Relaxed structures: Ti2VCu3

Hydrostatic pressure was applied to Ti2VCu3. The atoms and the lattice relaxed at each pressure.

Ti2VCu3 (P3m1), at 2 GPa, relaxed in LDA:
{"group": "P3m1", "cell": {"a": 2.56, "c": 13.262}, "sites": [["Cu", "1a", 0, 0, 0.5872], ["Cu", "1a", 0, 0, 0.9248], ["Cu", "1c", "2/3", "1/3", 0.0772], ["Ti", "1c", "2/3", "1/3", 0.4169], ["Ti", "1c", "2/3", "1/3", 0.7572], ["V", "1a", 0, 0, 0.2367]]}

Ti2VCu3 (P3m1), at 4 GPa, relaxed in LDA:
{"group": "P3m1", "cell": {"a": 2.548, "c": 13.222}, "sites": [["Cu", "1a", 0, 0, 0.5873], ["Cu", "1a", 0, 0, 0.9247], ["Cu", "1c", "2/3", "1/3", 0.0771], ["Ti", "1c", "2/3", "1/3", 0.4171], ["Ti", "1c", "2/3", "1/3", 0.7572], ["V", "1a", 0, 0, 0.2367]]}

Ti2VCu3 (P3m1), at 6 GPa, relaxed in LDA:
{"group": "P3m1", "cell": {"a": 2.538, "c": 13.18}, "sites": [["Cu", "1a", 0, 0, 0.5873], ["Cu", "1a", 0, 0, 0.9247], ["Cu", "1c", "2/3", "1/3", 0.077], ["Ti", "1c", "2/3", "1/3", 0.4172], ["Ti", "1c", "2/3", "1/3", 0.7571], ["V", "1a", 0, 0, 0.2367]]}

Ti2VCu3 (P3m1), at 8 GPa, relaxed in LDA:
{"group": "P3m1", "cell": {"a": 2.528, "c": 13.143}, "sites": [["Cu", "1a", 0, 0, 0.5873], ["Cu", "1a", 0, 0, 0.9246], ["Cu", "1c", "2/3", "1/3", 0.077], ["Ti", "1c", "2/3", "1/3", 0.4173], ["Ti", "1c", "2/3", "1/3", 0.7571], ["V", "1a", 0, 0, 0.2367]]}
